Relaxed structures: Ag3CuIn8

Biaxial strain was applied to Ag3CuIn8 in the (001) plane. Positive strain is tensile. Indices refer to the conventional cell of the ordered crystal (C222). On the tetragonal axes of the simpler crystal in which Cu and Ag aren't told apart, (001) is of the type {110}. The atoms and the rest of the lattice relaxed, so that the only stress is the imposed one.

Ag3CuIn8 (C222), relaxed in r2SCAN (VASP):
{"group": "C222", "cell": {"a": 5.534, "b": 9.685, "c": 9.709}, "sites": [["Ag", "2a", 0, 0, 0], ["Ag", "2b", 0, 0.5, 0], ["Ag", "2c", 0, 0.5, 0.5], ["Cu", "2d", 0, 0, 0.5], ["In", "4k", 0.25, 0.25, 0.0991], ["In", "4k", 0.25, 0.25, 0.4105], ["In", "8l", 0.2396, 0.0942, 0.7441]]}

Ag3CuIn8 (C222), relaxed in PBE (VASP):
{"group": "C222", "cell": {"a": 5.603, "b": 9.812, "c": 9.863}, "sites": [["Ag", "2a", 0, 0, 0], ["Ag", "2b", 0, 0.5, 0], ["Ag", "2c", 0, 0.5, 0.5], ["Cu", "2d", 0, 0, 0.5], ["In", "4k", 0.25, 0.25, 0.0982], ["In", "4k", 0.25, 0.25, 0.4098], ["In", "8l", 0.2406, 0.094, 0.7443]]}

Ag3CuIn8 (C222), -1.5% biaxial strain in the (001) plane, relaxed in r2SCAN (VASP):
{"group": "C222", "cell": {"a": 5.451, "b": 9.539, "c": 9.795}, "sites": [["Ag", "2a", 0, 0, 0], ["Ag", "2b", 0, 0.5, 0], ["Ag", "2c", 0, 0.5, 0.5], ["Cu", "2d", 0, 0, 0.5], ["In", "4k", 0.25, 0.25, 0.1015], ["In", "4k", 0.25, 0.25, 0.4094], ["In", "8l", 0.2409, 0.0933, 0.7441]]}

Ag3CuIn8 (C222), -1.5% biaxial strain in the (001) plane, relaxed in PBE (VASP):
{"group": "C222", "cell": {"a": 5.522, "b": 9.665, "c": 9.928}, "sites": [["Ag", "2a", 0, 0, 0], ["Ag", "2b", 0, 0.5, 0], ["Ag", "2c", 0, 0.5, 0.5], ["Cu", "2d", 0, 0, 0.5], ["In", "4k", 0.25, 0.25, 0.1005], ["In", "4k", 0.25, 0.25, 0.4091], ["In", "8l", 0.242, 0.0933, 0.7445]]}

Ag3CuIn8 (C222), -3% biaxial strain in the (001) plane, relaxed in r2SCAN (VASP):
{"group": "C222", "cell": {"a": 5.368, "b": 9.394, "c": 9.894}, "sites": [["Ag", "2a", 0, 0, 0], ["Ag", "2b", 0, 0.5, 0], ["Ag", "2c", 0, 0.5, 0.5], ["Cu", "2d", 0, 0, 0.5], ["In", "4k", 0.25, 0.25, 0.1043], ["In", "4k", 0.25, 0.25, 0.4083], ["In", "8l", 0.2426, 0.0922, 0.7443]]}

Ag3CuIn8 (C222), -3% biaxial strain in the (001) plane, relaxed in PBE (VASP):
{"group": "C222", "cell": {"a": 5.438, "b": 9.518, "c": 10.018}, "sites": [["Ag", "2a", 0, 0, 0], ["Ag", "2b", 0, 0.5, 0], ["Ag", "2c", 0, 0.5, 0.5], ["Cu", "2d", 0, 0, 0.5], ["In", "4k", 0.25, 0.25, 0.1029], ["In", "4k", 0.25, 0.25, 0.4079], ["In", "8l", 0.2433, 0.0924, 0.7445]]}

Ag3CuIn8 (C222), -4.5% biaxial strain in the (001) plane, relaxed in r2SCAN (VASP):
{"group": "C222", "cell": {"a": 5.285, "b": 9.249, "c": 10.044}, "sites": [["Ag", "2a", 0, 0, 0], ["Ag", "2b", 0, 0.5, 0], ["Ag", "2c", 0, 0.5, 0.5], ["Cu", "2d", 0, 0, 0.5], ["In", "4k", 0.25, 0.25, 0.1079], ["In", "4k", 0.25, 0.25, 0.4072], ["In", "8l", 0.2441, 0.0908, 0.7444]]}

Ag3CuIn8 (C222), -4.5% biaxial strain in the (001) plane, relaxed in PBE (VASP):
{"group": "C222", "cell": {"a": 5.353, "b": 9.371, "c": 10.181}, "sites": [["Ag", "2a", 0, 0, 0], ["Ag", "2b", 0, 0.5, 0], ["Ag", "2c", 0, 0.5, 0.5], ["Cu", "2d", 0, 0, 0.5], ["In", "4k", 0.25, 0.25, 0.1064], ["In", "4k", 0.25, 0.25, 0.4066], ["In", "8l", 0.2444, 0.0912, 0.7445]]}

Ag3CuIn8 (C222), -4.5% biaxial strain in the (001) plane, other dimensions held, relaxed in r2SCAN (VASP):
{"group": "C222", "cell": {"a": 5.285, "b": 9.249, "c": 9.712}, "sites": [["Ag", "2a", 0, 0, 0], ["Ag", "2b", 0, 0.5, 0], ["Ag", "2c", 0, 0.5, 0.5], ["Cu", "2d", 0, 0, 0.5], ["In", "4k", 0.25, 0.25, 0.1047], ["In", "4k", 0.25, 0.25, 0.4081], ["In", "8l", 0.2429, 0.0925, 0.7446]]}

Ag3CuIn8 (C222), -4.5% biaxial strain in the (001) plane, other dimensions held, relaxed in PBE (VASP):
{"group": "C222", "cell": {"a": 5.353, "b": 9.371, "c": 9.859}, "sites": [["Ag", "2a", 0, 0, 0], ["Ag", "2b", 0, 0.5, 0], ["Ag", "2c", 0, 0.5, 0.5], ["Cu", "2d", 0, 0, 0.5], ["In", "4k", 0.25, 0.25, 0.1039], ["In", "4k", 0.25, 0.25, 0.4075], ["In", "8l", 0.2435, 0.0927, 0.7448]]}
